Relaxed structures: FeNi6Ga

One point defect at a time was put into FeNi6Ga: Ni vacancy (next to 4 Ga and 8 Ni); Fe-on-Ni antisite (next to 2 Fe, 2 Ga and 8 Ni); Ga vacancy. The perfect cell has 32 atoms. Its lattice was held, and the atoms relaxed.

FeNi6Ga (P4/mmm), spin-polarized, relaxed in r2SCAN:
{"group": "P4/mmm", "cell": {"a": 3.533, "c": 7.035}, "sites": [["Fe", "1a", 0, 0, 0], ["Ga", "1b", 0, 0, 0.5], ["Ni", "1c", 0.5, 0.5, 0], ["Ni", "1d", 0.5, 0.5, 0.5], ["Ni", "4i", 0, 0.5, 0.2457]]}

FeNi6Ga (P4/mmm), spin-polarized, relaxed in r2SCAN+rVV10:
{"group": "P4/mmm", "cell": {"a": 3.521, "c": 7.009}, "sites": [["Fe", "1a", 0, 0, 0], ["Ga", "1b", 0, 0, 0.5], ["Ni", "1c", 0.5, 0.5, 0], ["Ni", "1d", 0.5, 0.5, 0.5], ["Ni", "4i", 0, 0.5, 0.2458]]}

A neutral Ni vacancy (next to 4 Ga and 8 Ni) in FeNi6Ga (P4/mmm), 32-atom cell, spin-polarized, relaxed in r2SCAN:
{"group": "I4/mmm", "cell": {"a": 7.066, "c": 14.069}, "sites": [["Fe", "8f", 0.25, 0.25, 0.25], ["Ga", "8h", 0.2443, 0.2443, 0.5], ["Ni", "2a", 0, 0, 0], ["Ni", "4c", 0, 0.5, 0], ["Ni", "4d", 0, 0.5, 0.25], ["Ni", "4e", 0, 0, 0.2507], ["Ni", "16n", 0, 0.2499, 0.3729], ["Ni", "16n", 0, 0.25, 0.1265]]}

A neutral Ni vacancy (next to 4 Ga and 8 Ni) in FeNi6Ga (P4/mmm), 32-atom cell, spin-polarized, relaxed in PBEsol:
{"group": "I4/mmm", "cell": {"a": 7.021, "c": 13.988}, "sites": [["Fe", "8f", 0.25, 0.25, 0.25], ["Ga", "8h", 0.244, 0.244, 0], ["Ni", "2b", 0, 0, 0.5], ["Ni", "4c", 0, 0.5, 0], ["Ni", "4d", 0, 0.5, 0.25], ["Ni", "4e", 0, 0, 0.2495], ["Ni", "16n", 0, 0.2496, 0.1276], ["Ni", "16n", 0, 0.2502, 0.373]]}

A neutral Fe-on-Ni antisite (next to 2 Fe, 2 Ga and 8 Ni) in FeNi6Ga (P4/mmm), 32-atom cell, spin-polarized, relaxed in r2SCAN:
32
Lattice="0 7.0656 0 -7.0656 0 0 3.5328 -3.5328 7.0347" pbc="T T T"
Ni -5.292 5.299 0
Ni -1.774 5.299 0
Ni -5.302 -0.006 1.73
Ni -1.764 -0.006 1.73
Ni -3.533 1.766 1.726
Fe 0 1.766 1.728
Ni -5.302 3.539 1.73
Ni -1.764 3.539 1.73
Ni -3.533 5.299 1.732
Ni 0 5.299 1.729
Ga -3.533 0.003 3.522
Ga 0 -0.026 3.542
Ni -1.763 1.766 3.516
Ni 1.763 1.766 3.516
Ga -3.533 3.53 3.522
Ga 0 3.559 3.542
Ni -5.289 5.299 3.516
Ni -1.777 5.299 3.516
Ni -3.533 -1.766 5.313
Ni 0 -1.766 5.303
Ni -1.766 0 5.304
Ni 1.766 0 5.304
Ni -3.533 1.766 5.311
Ni 0 1.766 5.301
Ni -1.766 3.533 5.304
Ni 1.766 3.533 5.304
Ni -1.766 -1.766 7.026
Ni 1.766 -1.766 7.026
Fe -3.533 0.023 7.016
Fe 0 0.002 7.034
Fe -3.533 3.51 7.016
Fe 0 3.531 7.034

A neutral Fe-on-Ni antisite (next to 2 Fe, 2 Ga and 8 Ni) in FeNi6Ga (P4/mmm), 32-atom cell, spin-polarized, relaxed in PBEsol:
32
Lattice="0 7.0213 0 -7.0213 0 0 3.5107 -3.5107 6.9942" pbc="T T T"
Fe -3.511 0.002 0.004
Fe -3.511 3.508 0.004
Ni -5.261 5.266 0.002
Ni -1.76 5.266 0.002
Ni -5.275 -0.005 1.711
Ni -1.746 -0.005 1.711
Ni -3.511 1.755 1.71
Fe 0 1.755 1.704
Ni -5.275 3.516 1.711
Ni -1.746 3.516 1.711
Ni -3.511 5.266 1.713
Ni 0 5.266 1.708
Ni -5.256 -1.755 3.496
Ni -1.765 -1.755 3.496
Ga -3.511 0.009 3.497
Ga 0 -0.021 3.515
Ni -1.739 1.755 3.494
Ni 1.739 1.755 3.494
Ga -3.511 3.502 3.497
Ga 0 3.532 3.515
Ni -3.511 -1.755 5.283
Ni 0 -1.755 5.285
Ni -1.754 0.001 5.283
Ni 1.754 0.001 5.283
Ni -3.511 1.755 5.283
Ni 0 1.755 5.289
Ni -1.754 3.51 5.283
Ni 1.754 3.51 5.283
Ni -1.766 -1.755 6.987
Ni 1.766 -1.755 6.987
Fe -3.511 0.013 6.983
Fe -3.511 3.498 6.983

A neutral Ga vacancy in FeNi6Ga (P4/mmm), 32-atom cell, spin-polarized, relaxed in r2SCAN:
{"group": "I4/mmm", "cell": {"a": 7.066, "c": 14.069}, "sites": [["Fe", "4d", 0, 0.5, 0.25], ["Fe", "4e", 0, 0, 0.2492], ["Ga", "2b", 0, 0, 0.5], ["Ga", "4c", 0, 0.5, 0], ["Ni", "8f", 0.25, 0.25, 0.25], ["Ni", "8h", 0.245, 0.245, 0], ["Ni", "16n", 0, 0.2461, 0.1253], ["Ni", "16n", 0, 0.2505, 0.3737]]}

A neutral Ga vacancy in FeNi6Ga (P4/mmm), 32-atom cell, spin-polarized, relaxed in PBEsol:
{"group": "I4/mmm", "cell": {"a": 7.021, "c": 13.988}, "sites": [["Fe", "4d", 0, 0.5, 0.25], ["Fe", "4e", 0, 0, 0.2496], ["Ga", "2b", 0, 0, 0.5], ["Ga", "4c", 0, 0.5, 0], ["Ni", "8f", 0.25, 0.25, 0.25], ["Ni", "8h", 0.2441, 0.2441, 0], ["Ni", "16n", 0, 0.2459, 0.1264], ["Ni", "16n", 0, 0.2507, 0.3732]]}

A neutral Ga vacancy in FeNi6Ga (P4/mmm), 32-atom cell, spin-polarized, relaxed in r2SCAN+rVV10:
{"group": "I4/mmm", "cell": {"a": 7.041, "c": 14.017}, "sites": [["Fe", "4d", 0, 0.5, 0.25], ["Fe", "4e", 0, 0, 0.2493], ["Ga", "2b", 0, 0, 0.5], ["Ga", "4c", 0, 0.5, 0], ["Ni", "8f", 0.25, 0.25, 0.25], ["Ni", "8h", 0.2446, 0.2446, 0], ["Ni", "16n", 0, 0.2459, 0.1253], ["Ni", "16n", 0, 0.2506, 0.3738]]}
